RbGaTe2 (Ama2)

This crystal was modelled from CsAlTe2 (Ama2) by replacing Al by Ga, then replacing Cs by Rb.

How was it computed?
VASP relaxed the cell in HSE06, with PBE PAW potentials (Ga_d, Rb_sv, Te_GW), a 450 eV cutoff, Gaussian smearing of 0.02 eV, 25% exact exchange screened at 0.2 1/Å, and energies, forces and stresses corrected to twice the k-points along each axis by r2SCAN's change. A copy was also relaxed with r2SCAN (VASP).

Computing times, on virtual CPUs of a shared Intel Xeon server
Method | k-points | One run
HSE06 (VASP) | 3×3×3 | not given
r2SCAN (VASP) | 4×4×4 | not given
mBJ (VASP) | 4×4×4 | not given
TASK (GPAW) | 4×4×4 | 6.9 min on 6 CPUs
HSEsol (VASP) | 3×3×3 | not given
One run is the wall time to compute the 8-atom cell from scratch, at fixed geometry with those k-points, plus any analysis of its bands, orbitals and charges, which differs between methods. Semilocal runs correct the energies, forces and stresses of HSE06 (VASP) and HSEsol (VASP) for a coarse k-mesh, and a single run's time leaves them out.

A machine-learned potential finds that this structure, once disturbed, distorts and gains at least 9 meV per atom. Spin-orbit coupling is left out of the properties listed below, though the crystal holds Te. The HSE06 k-mesh is coarse, which can put its gap about 0.05 eV off.

Where are the atoms?
data_RbGaTe2
_symmetry_space_group_name_H-M 'Ama2'
_symmetry_Int_Tables_number 40
_cell_length_a 6.83
_cell_length_b 13.988
_cell_length_c 7.619
_cell_angle_alpha 90
_cell_angle_beta 90
_cell_angle_gamma 90
loop_
_atom_site_label
_atom_site_fract_x
_atom_site_fract_y
_atom_site_fract_z
Ga1 0 0 0.6317
Te1 0.75 0.1111 0.4692
Te2 0.25 0.1004 0.8225
Rb1 0.25 0.3248 0.4938

What is known of its stability?
At 0 K, PBEsol in the program VASP finds no imaginary vibration at the zone centre, though the machine-learned potential PET-MAD-S 1.6 finds almost no stiffness against one strain.

What does the calculation predict?
Property | Method and value
Band gap (eV) | HSE06 gives 2.11, r2SCAN gives 1.53
Formation energy (eV/atom) | HSE06 gives −0.785, r2SCAN gives −0.800
Volume per atom (Å³) | HSE06 gives 45.49, r2SCAN gives 43.02
Harmonic-mean electron mass (m_e) | HSE06 gives 0.708, r2SCAN gives 0.756

In HSE06 the gap is nearly direct; the conduction edge is mainly Ga s and Te p. TASK in the program GPAW disagrees on the harmonic-mean electron mass, giving 1.109 m_e. mBJ in the program VASP disagrees on the harmonic-mean electron mass, giving 1.042 m_e.